Pd2AlCu (Pmmm)

This crystal was modelled from PdIn (Pm-3m) by replacing In by Ga, then replacing Ga by Cu, then making a 3 + 3 superlattice of Cu and Al (110) planes.

We optimised the atoms and lattice with plane-wave r2SCAN in our DFT code, keeping the symmetry. For comparison we relaxed it with the hybrid HSE06 (our DFT code), PBEsol (our DFT code) and the machine-learned potential SevenNet-0.

Computing times, on virtual CPUs of a shared AMD EPYC server
Method | k-points | One run
r2SCAN (our DFT code) | 10×7×2 | 74 s on 1 CPU
r2SCAN (GPAW) | 10×7×2 | not given
PBEsol (our DFT code) | 10×7×2 | 62 s on 1 CPU
HSE06 (our DFT code) | 10×7×2 | 49 s on 6 CPUs
SevenNet-0 | n/a | under 1 s on 1 CPU
One run is the wall time to compute the 12-atom cell from scratch, at fixed geometry with those k-points, plus any analysis of its bands, orbitals and charges, which differs between methods.

HSE06 tends to make a metal's bands too wide and its moments too large, so a GGA is often nearer to measurement. The density of states is a broadened average over interpolated bands, and can be 20% or more from the value at the Fermi level itself.

Property | r2SCAN | HSE06 | PBEsol | SevenNet-0
Formation energy (eV/atom) | −0.580 | −0.713 | −0.578 | −0.553
Volume per atom (Å³) | 13.66 | 13.80 | 13.48 | 14.09
Bulk modulus (GPa) | n/a | n/a | 178 | 161
Density of states within 0.4 eV of E_F (states/eV per atom) | 0.27 | 0.19 | 0.28 | n/a
Shear modulus (GPa) | n/a | n/a | 66 | 32
Debye temperature from elasticity (K) | n/a | n/a | 373 | 263

It has no band gap in r2SCAN. It has none in HSE06 either. The force field EAM has no result, as it relaxes the crystal to another structure.

At 0 K, PBEsol finds no imaginary vibration at the zone centre, though SevenNet-0 finds it unstable, with imaginary vibration in a supercell of 48 atoms (down to 51i cm⁻¹).

The crystal is orthorhombic (Pmmm). Its primitive cell in fractional coordinates:
a, b, c = 3.391, 4.038, 11.971 Å; α, β, γ = 90°, 90°, 90°
Pd 0 0 0.0035
Pd 0 0 0.3298
Pd 0 0 0.6667
Pd 0 0.5 0.1667
Pd 0 0.5 0.5002
Pd 0 0.5 0.8331
Al 0.5 0.5 0.9861
Al 0.5 0.5 0.3473
Al 0.5 0 0.1667
Cu 0.5 0.5 0.6667
Cu 0.5 0 0.5044
Cu 0.5 0 0.8289